Relaxed structures: In3GaAs3Sb

In In3GaAs3Sb, one Ga atom in 4 was replaced by Fe or Ge. All runs used one cell of 32 atoms, in which the atoms and the lattice relaxed.

In3GaAs3Sb (R3m), relaxed in HSE06:
{"group": "R3m", "cell": {"a": 4.325, "c": 42.353}, "sites": [["As", "3a", 0, 0, 0.4988], ["As", "3a", 0, 0, 0.7489], ["As", "3a", 0, 0, 0.9991], ["Ga", "3a", 0, 0, 0.9409], ["In", "3a", 0, 0, 0.1864], ["In", "3a", 0, 0, 0.4363], ["In", "3a", 0, 0, 0.6864], ["Sb", "3a", 0, 0, 0.2532]]}

Fe substituting for Ga in In3GaAs3Sb (R3m), 1 in 4, spin-polarized, relaxed in r2SCAN:
{"group": "R3m", "cell": {"a": 8.646, "c": 42.367}, "sites": [["As", "3a", 0, 0, 0.0012], ["As", "3a", 0, 0, 0.5014], ["As", "3a", 0, 0, 0.7513], ["As", "9b", 0, 0.5, 0.7511], ["As", "9b", 0.0001, 0.5001, 0.5012], ["As", "9b", 0.1667, 0.3334, 0.3346], ["Fe", "3a", 0, 0, 0.558], ["Ga", "9b", 0.0012, 0.5006, 0.5591], ["In", "3a", 0, 0, 0.0637], ["In", "3a", 0, 0, 0.3137], ["In", "3a", 0, 0, 0.8137], ["In", "9b", 0.0001, 0.5001, 0.8135], ["In", "9b", 0.1667, 0.3334, 0.647], ["In", "9b", 0.1668, 0.3337, 0.397], ["Sb", "3a", 0, 0, 0.2467], ["Sb", "9b", 0.0053, 0.5027, 0.2465]]}

Fe substituting for Ga in In3GaAs3Sb (R3m), 1 in 4, spin-polarized, relaxed in PBEsol (doubtful):
{"group": "R3m", "cell": {"a": 8.58, "c": 42.246}, "sites": [["As", "3a", 0, 0, 0.2487], ["As", "3a", 0, 0, 0.4969], ["As", "3a", 0, 0, 0.999], ["As", "9b", 0.0001, 0.5, 0.4987], ["As", "9b", 0.0001, 0.5001, 0.2488], ["As", "9b", 0.0004, 0.5002, 0.9987], ["Fe", "3a", 0, 0, 0.4422], ["Ga", "9b", 0.1677, 0.3353, 0.7741], ["In", "3a", 0, 0, 0.1864], ["In", "3a", 0, 0, 0.6863], ["In", "3a", 0, 0, 0.9365], ["In", "9b", 0.0005, 0.5002, 0.9364], ["In", "9b", 0.0012, 0.5006, 0.1865], ["In", "9b", 0.1667, 0.3334, 0.0201], ["Sb", "3a", 0, 0, 0.753], ["Sb", "9b", 0.1746, 0.3493, 0.0871]]}

Fe substituting for Ga in In3GaAs3Sb (R3m), 1 in 4, spin-polarized, relaxed in r2SCAN+rVV10:
{"group": "R3m", "cell": {"a": 8.607, "c": 42.18}, "sites": [["As", "3a", 0, 0, 0.0013], ["As", "3a", 0, 0, 0.2513], ["As", "3a", 0, 0, 0.5012], ["As", "9b", 0, 0.5, 0.2511], ["As", "9b", 0.0001, 0.5001, 0.0012], ["As", "9b", 0.1667, 0.3335, 0.8346], ["Fe", "3a", 0, 0, 0.058], ["Ga", "9b", 0.0012, 0.5006, 0.0592], ["In", "3a", 0, 0, 0.3137], ["In", "3a", 0, 0, 0.5637], ["In", "3a", 0, 0, 0.8137], ["In", "9b", 0, 0.5, 0.8136], ["In", "9b", 0.0002, 0.5001, 0.3135], ["In", "9b", 0.1668, 0.3337, 0.897], ["Sb", "3a", 0, 0, 0.7468], ["Sb", "9b", 0.0055, 0.5028, 0.7465]]}

Fe substituting for Ga in In3GaAs3Sb (R3m), 1 in 4, spin-polarized, relaxed in B3LYP:
{"group": "R3m", "cell": {"a": 8.795, "c": 43.013}, "sites": [["As", "3a", 0, 0, 0.2488], ["As", "3a", 0, 0, 0.4992], ["As", "3a", 0, 0, 0.9989], ["As", "9b", 0.1667, 0.3334, 0.5823], ["As", "9b", 0.1668, 0.3335, 0.3321], ["As", "9b", 0.1669, 0.3337, 0.8322], ["Fe", "3a", 0, 0, 0.4422], ["Ga", "9b", 0.1673, 0.3346, 0.7739], ["In", "3a", 0, 0, 0.1864], ["In", "3a", 0, 0, 0.6864], ["In", "3a", 0, 0, 0.9364], ["In", "9b", 0.0003, 0.5002, 0.9363], ["In", "9b", 0.1669, 0.3338, 0.0197], ["In", "9b", 0.1674, 0.3347, 0.5198], ["Sb", "3a", 0, 0, 0.7532], ["Sb", "9b", 0.1686, 0.3372, 0.0867]]}

Ge substituting for Ga in In3GaAs3Sb (R3m), 1 in 4, relaxed in r2SCAN (doubtful: two programs disagree under PBEsol):
{"group": "R3m", "cell": {"a": 8.686, "c": 42.422}, "sites": [["As", "3a", 0, 0, 0.0013], ["As", "3a", 0, 0, 0.5009], ["As", "3a", 0, 0, 0.7508], ["As", "9b", 0.0004, 0.5002, 0.0013], ["As", "9b", 0.0006, 0.5003, 0.5006], ["As", "9b", 0.1668, 0.3337, 0.0845], ["Ga", "9b", 0.1681, 0.3363, 0.8916], ["Ge", "3a", 0, 0, 0.5594], ["In", "3a", 0, 0, 0.0639], ["In", "3a", 0, 0, 0.314], ["In", "3a", 0, 0, 0.8132], ["In", "9b", 0.0004, 0.5002, 0.0638], ["In", "9b", 0.0004, 0.5002, 0.3144], ["In", "9b", 0.0015, 0.5008, 0.8135], ["Sb", "3a", 0, 0, 0.2468], ["Sb", "9b", 0.1694, 0.3389, 0.5803]]}

Ge substituting for Ga in In3GaAs3Sb (R3m), 1 in 4, relaxed in PBEsol (doubtful: two programs disagree under PBEsol):
{"group": "R3m", "cell": {"a": 8.654, "c": 42.246}, "sites": [["As", "3a", 0, 0, 0.0012], ["As", "3a", 0, 0, 0.501], ["As", "3a", 0, 0, 0.7507], ["As", "9b", 0.0004, 0.5002, 0.0012], ["As", "9b", 0.0008, 0.5004, 0.5005], ["As", "9b", 0.1669, 0.3337, 0.0844], ["Ga", "9b", 0.1683, 0.3367, 0.8916], ["Ge", "3a", 0, 0, 0.5596], ["In", "3a", 0, 0, 0.0639], ["In", "3a", 0, 0, 0.314], ["In", "3a", 0, 0, 0.8131], ["In", "9b", 0.0004, 0.5002, 0.0638], ["In", "9b", 0.0006, 0.5003, 0.3144], ["In", "9b", 0.0014, 0.5007, 0.8135], ["Sb", "3a", 0, 0, 0.247], ["Sb", "9b", 0.1696, 0.3392, 0.5804]]}

Ge substituting for Ga in In3GaAs3Sb (R3m), 1 in 4, relaxed in r2SCAN+rVV10:
{"group": "R3m", "cell": {"a": 8.647, "c": 42.225}, "sites": [["As", "3a", 0, 0, 0.2492], ["As", "3a", 0, 0, 0.4991], ["As", "3a", 0, 0, 0.9987], ["As", "9b", 0.0004, 0.5002, 0.2489], ["As", "9b", 0.1669, 0.3337, 0.3321], ["As", "9b", 0.167, 0.334, 0.8328], ["Ga", "9b", 0.003, 0.5015, 0.4417], ["Ge", "3a", 0, 0, 0.4405], ["In", "3a", 0, 0, 0.1869], ["In", "3a", 0, 0, 0.6861], ["In", "3a", 0, 0, 0.9361], ["In", "9b", 0.1669, 0.3337, 0.019], ["In", "9b", 0.1669, 0.3337, 0.2695], ["In", "9b", 0.1674, 0.3348, 0.5198], ["Sb", "3a", 0, 0, 0.7532], ["Sb", "9b", 0.0057, 0.5029, 0.753]]}

Ge substituting for Ga in In3GaAs3Sb (R3m), 1 in 4, relaxed in HSE06:
{"group": "R3m", "cell": {"a": 8.679, "c": 42.474}, "sites": [["As", "3a", 0, 0, 0.2492], ["As", "3a", 0, 0, 0.4991], ["As", "3a", 0, 0, 0.9985], ["As", "9b", 0.0004, 0.5002, 0.2489], ["As", "9b", 0.1668, 0.3336, 0.3321], ["As", "9b", 0.1669, 0.3339, 0.8328], ["Ga", "9b", 0.0023, 0.5012, 0.4416], ["Ge", "3a", 0, 0, 0.4405], ["In", "3a", 0, 0, 0.1869], ["In", "3a", 0, 0, 0.6861], ["In", "3a", 0, 0, 0.936], ["In", "9b", 0.0002, 0.5001, 0.6858], ["In", "9b", 0.1669, 0.3338, 0.2696], ["In", "9b", 0.1672, 0.3344, 0.5199], ["Sb", "3a", 0, 0, 0.7531], ["Sb", "9b", 0.0061, 0.5031, 0.7529]]}
